Computed properties of MoAlB3 (Cm)

MoAlB3 was built from CrAlB3 (Cm; itself made from CrB4 by substitution) by replacing Cr by Mo.

PBEsol: plane-wave DFT (VASP), gave the structure
SevenNet-0: machine-learned potential, relaxed for itself

Computing times, on virtual CPUs of a shared server
Method | k-points | One run
PBEsol (VASP) | 13×13×9 | 2.8 min on 1 CPU
SevenNet-0 | n/a | under 1 s on 1 CPU
One run is the wall time to compute the 5-atom cell from scratch, at fixed geometry with those k-points, plus any analysis of its bands, orbitals and charges, which differs between methods.

The density of states is a broadened average over interpolated bands, and can be 20% or more from the value at the Fermi level itself.

Method | Formation energy (eV/atom) | Volume per atom (Å³) | Bulk modulus (GPa) | Density of states at E_F (states/eV per atom)
PBEsol | −0.081 | 10.10 | n/a | 0.07
SevenNet-0 | −0.274 | 10.31 | 204 | n/a

It has no band gap in PBEsol, and the states at the Fermi level are mainly Mo d.

At 0 K, SevenNet-0 finds no imaginary vibration in a supercell of 40 atoms.

The crystal is monoclinic (Cm). Its primitive cell in POSCAR format:
MoAlB3
1.0
-1.528 -3.9124 -0.2642
1.528 -3.9124 -0.2642
0 2.7304 4.4075
B Al Mo
3 1 1
Direct
0.3285 0.3285 0.0945
0.6859 0.6859 0.8798
0.6112 0.6112 0.4484
0.3589 0.3589 0.5422
0.0156 0.0156 0.0351